Relaxed structures: Na3ScI6

Hydrostatic pressure was applied to Na3ScI6. The atoms and the lattice relaxed at each pressure.

Na3ScI6 (Fm-3m), at 1.5 GPa, relaxed in PBE (Quantum ESPRESSO):
{"group": "Fm-3m", "cell": {"a": 11.593}, "sites": [["I", "24e", 0, 0, 0.244], ["Na", "4b", 0, 0, 0.5], ["Na", "8c", 0.25, 0.25, 0.25], ["Sc", "4a", 0, 0, 0]]}

Na3ScI6 (Fm-3m), at 3 GPa, relaxed in PBE (Quantum ESPRESSO):
{"group": "Fm-3m", "cell": {"a": 11.357}, "sites": [["I", "24e", 0, 0, 0.2459], ["Na", "4b", 0, 0, 0.5], ["Na", "8c", 0.25, 0.25, 0.25], ["Sc", "4a", 0, 0, 0]]}

Na3ScI6 (Fm-3m), at 4.5 GPa, relaxed in PBE (Quantum ESPRESSO):
{"group": "Fm-3m", "cell": {"a": 11.178}, "sites": [["I", "24e", 0, 0, 0.2471], ["Na", "4b", 0, 0, 0.5], ["Na", "8c", 0.25, 0.25, 0.25], ["Sc", "4a", 0, 0, 0]]}

Na3ScI6 (Fm-3m), at 6 GPa, relaxed in PBE (Quantum ESPRESSO):
{"group": "Fm-3m", "cell": {"a": 11.03}, "sites": [["I", "24e", 0, 0, 0.248], ["Na", "4b", 0, 0, 0.5], ["Na", "8c", 0.25, 0.25, 0.25], ["Sc", "4a", 0, 0, 0]]}
